Ca4Cd3Ag (Im-3m)

Ca4Cd3Ag was built from CaZn (Pm-3m) by replacing Zn by Li, then replacing Li by Ag, then replacing 75% of the Ag by Cd in an ordered pattern.

The geometry is from r2SCAN (our DFT code, 500 eV cutoff) under symmetry constraints. Values from the hybrid HSE06 (our DFT code), PBEsol (our DFT code) and the machine-learned potential PET-OMat-S follow a separate relaxation.

Computing times, on virtual CPUs of a shared Intel Xeon server
Method | k-points | One run
r2SCAN (our DFT code) | 8×8×8 | 1.9 min on 1 CPU
r2SCAN (VASP) | 8×8×8 | not given
PBEsol (our DFT code) | 8×8×8 | 58 s on 1 CPU
MS-B86bl (VASP) | 8×8×8 | not given
r2SCAN+SOC (our DFT code) | 8×8×8 | 5.2 min on 2 CPUs
HISS (our DFT code) | 7×7×7 | 2.2 min on 12 CPUs
HSE06 (our DFT code) | 7×7×7 | 2.5 min on 12 CPUs
PET-OMat-S | n/a | under 1 s on 1 CPU
One run is the wall time to compute the 8-atom cell from scratch, at fixed geometry with those k-points, plus any analysis of its bands, orbitals and charges, which differs between methods.

HSE06 tends to make a metal's bands too wide and its moments too large, so a GGA is often nearer to measurement. The density of states is a broadened average over interpolated bands, and can be 20% or more from the value at the Fermi level itself.

Formation energy (eV/atom): r2SCAN gives −0.335, HSE06 gives −0.299, PBEsol gives −0.325, PET-OMat-S gives −0.342
Volume per atom (Å³): r2SCAN gives 27.15, HSE06 gives 28.17, PBEsol gives 26.14, PET-OMat-S gives 27.92
Bulk modulus (GPa): HSE06 gives 32, PBEsol gives 37, PET-OMat-S gives 30
Density of states within 0.4 eV of E_F (states/eV per atom): r2SCAN gives 0.66, HSE06 gives 0.61, PBEsol gives 0.69
Shear modulus (GPa): HSE06 gives 18, PBEsol gives 18, PET-OMat-S gives 16
Debye temperature from elasticity (K): HSE06 gives 218, PBEsol gives 215, PET-OMat-S gives 204

It has no band gap in r2SCAN. It has none in HISS or HSE06 either.

At 0 K, PBEsol finds no imaginary vibration at the zone centre. Its r2SCAN energy of mixing from CaAg and CaCd in the Pm-3m structure is +13 meV/atom.

{"space_group": "Im-3m (No. 229)", "abc_angstrom": [7.573, 7.573, 7.573], "angles": [90, 90, 90], "sites": [["Ca", "8c", 0.25, 0.25, 0.25], ["Cd", "6b", 0, 0, 0.5], ["Ag", "2a", 0, 0, 0]]}